Relaxed structures: Sc2AsPO8

One point defect at a time was put into Sc2AsPO8: O vacancy (next to 1 P); P-on-As antisite. The perfect cell has 48 atoms. Its lattice was held, and the atoms relaxed.

A neutral O vacancy (next to 1 P) in Sc2AsPO8 (I-4m2), 48-atom cell, relaxed in PBE:
47
Lattice="6.7513 0 5.9888 6.7513 0 -5.9888 0 6.7513 5.9888" pbc="T T T"
O 6.731 1.187 -3.983
Sc 3.371 0.058 -1.497
As 6.807 3.376 -1.54
O 3.422 2.181 -1.026
O 10.119 2.177 -0.985
O 6.788 2.113 -0.402
O 6.788 4.639 -0.402
Sc 6.751 0.008 -0.006
P 10.102 3.376 0.009
O 2.109 0.021 0.357
O 4.644 0.011 0.359
O 4.535 3.376 1.036
O 8.911 3.376 0.998
As 3.376 0.017 1.494
Sc 6.726 3.376 1.479
O 6.744 1.212 1.982
O 6.744 5.539 1.982
O 3.339 1.282 2.629
O 10.138 1.259 2.619
O 3.339 5.469 2.629
O 10.138 5.492 2.619
P 6.741 0.021 2.989
P 6.741 6.731 2.989
Sc 3.453 3.376 3.063
Sc 10.133 3.376 3.066
O 1.288 3.376 3.247
O 12.259 3.376 3.347
O 5.518 3.376 3.404
O 8.03 3.376 3.354
O 5.547 0.037 3.987
O 7.942 0.029 3.979
O 5.547 6.715 3.987
O 7.942 6.722 3.979
As 6.803 3.376 4.518
Sc 10.122 6.693 4.492
O 3.368 4.574 5.003
O 10.174 4.57 4.963
O 6.806 2.122 5.673
O 6.806 4.63 5.673
Sc 0 6.744 5.983
P 10.003 3.376 6.052
O 8.861 6.731 6.346
O 11.395 6.741 6.348
O 4.563 3.376 6.983
Sc 6.615 3.376 7.495
As 10.127 6.735 7.483
O 6.731 5.564 7.994

A neutral P-on-As antisite in Sc2AsPO8 (I-4m2), 48-atom cell, relaxed in PBE:
{"group": "I-42m", "cell": {"a": 9.548, "c": 11.978}, "sites": [["As", "2a", 0, 0, 0], ["As", "4d", 0, 0.5, 0.25], ["O", "8i", 0.0888, 0.0888, 0.5831], ["O", "8i", 0.0936, 0.0936, 0.0957], ["O", "8i", 0.161, 0.161, 0.788], ["O", "8i", 0.1612, 0.1612, 0.2919], ["O", "16j", 0.0918, 0.4045, 0.6548], ["O", "16j", 0.1589, 0.3363, 0.9565], ["P", "2b", 0, 0, 0.5], ["P", "8i", 0.2489, 0.2489, 0.8731], ["Sc", "4c", 0, 0.5, 0], ["Sc", "4e", 0, 0, 0.2542], ["Sc", "8i", 0.2485, 0.2485, 0.6216]]}
